Relaxed structures: Hf2Zr3O10

In Hf2Zr3O10, every O atom was replaced by S or Se. Each began in the structure of Hf2Zr3O10, and the atoms and the lattice relaxed within its symmetry.

Hf2Zr3S10 (I4/mmm), unstable to distortion according to a learned potential, relaxed in PBE (VASP):
{"group": "I4/mmm", "cell": {"a": 4.414, "c": 31.237}, "sites": [["Hf", "4e", 0, 0, 0.4002], ["S", "4d", 0, 0.5, 0.25], ["S", "8g", 0, 0.5, 0.0504], ["S", "8g", 0, 0.5, 0.1494], ["Zr", "2a", 0, 0, 0], ["Zr", "4e", 0, 0, 0.1998]]}
